Relaxed structures: Li2TaNbO6

Biaxial strain was applied to Li2TaNbO6 in the (0001) plane. Positive strain is tensile. Indices refer to the conventional cell of the ordered crystal (R-3). The atoms and the rest of the lattice relaxed, so that the only stress is the imposed one.

Li2TaNbO6 (R-3), -1% biaxial strain in the (0001) plane, relaxed in PBE (Quantum ESPRESSO):
{"group": "R-3", "cell": {"a": 5.156, "c": 13.95}, "sites": [["Li", "6c", 0, 0, 0.2807], ["Nb", "3a", 0, 0, 0], ["O", "18f", 0.0054, 0.6265, 0.2525], ["Ta", "3b", 0, 0, 0.5]]}

Li2TaNbO6 (R-3), +1% biaxial strain in the (0001) plane, relaxed in PBE (Quantum ESPRESSO):
{"group": "R-3", "cell": {"a": 5.261, "c": 13.755}, "sites": [["Li", "6c", 0, 0, 0.2742], ["Nb", "3a", 0, 0, 0], ["O", "18f", 0.0046, 0.6196, 0.2521], ["Ta", "3b", 0, 0, 0.5]]}

Li2TaNbO6 (R-3), +2% biaxial strain in the (0001) plane, relaxed in PBE (Quantum ESPRESSO):
{"group": "R-3", "cell": {"a": 5.313, "c": 13.663}, "sites": [["Li", "6c", 0, 0, 0.2715], ["Nb", "3a", 0, 0, 0], ["O", "18f", 0.0042, 0.6159, 0.252], ["Ta", "3b", 0, 0, 0.5]]}

Li2TaNbO6 (R-3), +2% biaxial strain in the (0001) plane, other dimensions held, relaxed in PBE (Quantum ESPRESSO):
{"group": "R-3", "cell": {"a": 5.313, "c": 13.851}, "sites": [["Li", "6c", 0, 0, 0.275], ["Nb", "3a", 0, 0, 0], ["O", "18f", 0.0049, 0.6139, 0.2523], ["Ta", "3b", 0, 0, 0.5]]}
